Relaxed structures: Hf2ZrTiSi4

A uniaxial stress strained Hf2ZrTiSi4 along [100]. Positive strain is tensile. Indices refer to the conventional cell of the ordered crystal (Pm). The atoms and the rest of the lattice relaxed, so that the only stress is the imposed one.

Hf2ZrTiSi4 (Pm), relaxed in r2SCAN (VASP):
{"group": "Pm", "cell": {"a": 5.2, "b": 3.742, "c": 6.822, "beta": 90.57}, "sites": [["Hf", "1b", 0.1261, 0.5, 0.8256], ["Hf", "1b", 0.3717, 0.5, 0.3237], ["Si", "1a", 0.1343, 0, 0.5387], ["Si", "1a", 0.3599, 0, 0.0463], ["Si", "1b", 0.6454, 0.5, 0.9676], ["Si", "1b", 0.8612, 0.5, 0.446], ["Ti", "1a", 0.8754, 0, 0.1758], ["Zr", "1a", 0.6259, 0, 0.6763]]}

Hf2ZrTiSi4 (Pm), -1.5% uniaxial strain along [100], relaxed in r2SCAN (VASP):
{"group": "Pm", "cell": {"a": 5.122, "b": 3.753, "c": 6.85, "beta": 90.59}, "sites": [["Hf", "1b", 0.1276, 0.5, 0.8233], ["Hf", "1b", 0.3706, 0.5, 0.3216], ["Si", "1a", 0.1355, 0, 0.5376], ["Si", "1a", 0.3586, 0, 0.0458], ["Si", "1b", 0.6465, 0.5, 0.9684], ["Si", "1b", 0.8602, 0.5, 0.4472], ["Ti", "1a", 0.8741, 0, 0.1777], ["Zr", "1a", 0.6269, 0, 0.6783]]}

Hf2ZrTiSi4 (Pm), -1.5% uniaxial strain along [100], relaxed in PBEsol (VASP):
{"group": "Pm", "cell": {"a": 5.098, "b": 3.739, "c": 6.805, "beta": 90.62}, "sites": [["Hf", "1b", 0.1283, 0.5, 0.8228], ["Hf", "1b", 0.3697, 0.5, 0.3217], ["Si", "1a", 0.1365, 0, 0.5377], ["Si", "1a", 0.3573, 0, 0.0459], ["Si", "1b", 0.6481, 0.5, 0.9686], ["Si", "1b", 0.8587, 0.5, 0.4469], ["Ti", "1a", 0.874, 0, 0.1779], ["Zr", "1a", 0.6275, 0, 0.6784]]}

Hf2ZrTiSi4 (Pm), -3% uniaxial strain along [100], relaxed in r2SCAN (VASP):
{"group": "Pm", "cell": {"a": 5.044, "b": 3.764, "c": 6.885, "beta": 90.62}, "sites": [["Hf", "1b", 0.1292, 0.5, 0.8207], ["Hf", "1b", 0.3692, 0.5, 0.3191], ["Si", "1a", 0.1368, 0, 0.5362], ["Si", "1a", 0.3572, 0, 0.0451], ["Si", "1b", 0.6478, 0.5, 0.9694], ["Si", "1b", 0.859, 0.5, 0.4488], ["Ti", "1a", 0.8727, 0, 0.1799], ["Zr", "1a", 0.628, 0, 0.6807]]}

Hf2ZrTiSi4 (Pm), -3% uniaxial strain along [100], relaxed in PBEsol (VASP):
{"group": "Pm", "cell": {"a": 5.02, "b": 3.749, "c": 6.841, "beta": 90.65}, "sites": [["Hf", "1b", 0.13, 0.5, 0.82], ["Hf", "1b", 0.3682, 0.5, 0.319], ["Si", "1a", 0.1379, 0, 0.5362], ["Si", "1a", 0.3558, 0, 0.0451], ["Si", "1b", 0.6496, 0.5, 0.9698], ["Si", "1b", 0.8574, 0.5, 0.4487], ["Ti", "1a", 0.8724, 0, 0.1803], ["Zr", "1a", 0.6288, 0, 0.6809]]}

Hf2ZrTiSi4 (Pm), -4.5% uniaxial strain along [100], relaxed in r2SCAN (VASP):
{"group": "Pm", "cell": {"a": 4.966, "b": 3.774, "c": 6.926, "beta": 90.65}, "sites": [["Hf", "1b", 0.1307, 0.5, 0.8178], ["Hf", "1b", 0.3677, 0.5, 0.3162], ["Si", "1a", 0.1383, 0, 0.5345], ["Si", "1a", 0.3557, 0, 0.0441], ["Si", "1b", 0.6494, 0.5, 0.9707], ["Si", "1b", 0.8576, 0.5, 0.4507], ["Ti", "1a", 0.8714, 0, 0.1824], ["Zr", "1a", 0.6292, 0, 0.6835]]}

Hf2ZrTiSi4 (Pm), -4.5% uniaxial strain along [100], relaxed in PBEsol (VASP):
{"group": "Pm", "cell": {"a": 4.942, "b": 3.759, "c": 6.884, "beta": 90.67}, "sites": [["Hf", "1b", 0.1318, 0.5, 0.817], ["Hf", "1b", 0.3666, 0.5, 0.316], ["Si", "1a", 0.1396, 0, 0.5344], ["Si", "1a", 0.354, 0, 0.044], ["Si", "1b", 0.6514, 0.5, 0.9712], ["Si", "1b", 0.8558, 0.5, 0.4507], ["Ti", "1a", 0.8708, 0, 0.1829], ["Zr", "1a", 0.6301, 0, 0.6838]]}

Hf2ZrTiSi4 (Pm), -4.5% uniaxial strain along [100], other dimensions held, relaxed in r2SCAN (VASP):
{"group": "Pm", "cell": {"a": 4.966, "b": 3.742, "c": 6.822, "beta": 90.54}, "sites": [["Hf", "1b", 0.1301, 0.5, 0.8196], ["Hf", "1b", 0.3685, 0.5, 0.3182], ["Si", "1a", 0.1372, 0, 0.5352], ["Si", "1a", 0.3567, 0, 0.0447], ["Si", "1b", 0.6486, 0.5, 0.9704], ["Si", "1b", 0.8584, 0.5, 0.4495], ["Ti", "1a", 0.872, 0, 0.1808], ["Zr", "1a", 0.6286, 0, 0.6817]]}

Hf2ZrTiSi4 (Pm), -4.5% uniaxial strain along [100], other dimensions held, relaxed in PBEsol (VASP):
{"group": "Pm", "cell": {"a": 4.942, "b": 3.728, "c": 6.775, "beta": 90.58}, "sites": [["Hf", "1b", 0.1309, 0.5, 0.819], ["Hf", "1b", 0.3675, 0.5, 0.3181], ["Si", "1a", 0.1383, 0, 0.5352], ["Si", "1a", 0.3552, 0, 0.0447], ["Si", "1b", 0.6504, 0.5, 0.9707], ["Si", "1b", 0.8567, 0.5, 0.4493], ["Ti", "1a", 0.8716, 0, 0.1811], ["Zr", "1a", 0.6294, 0, 0.6819]]}
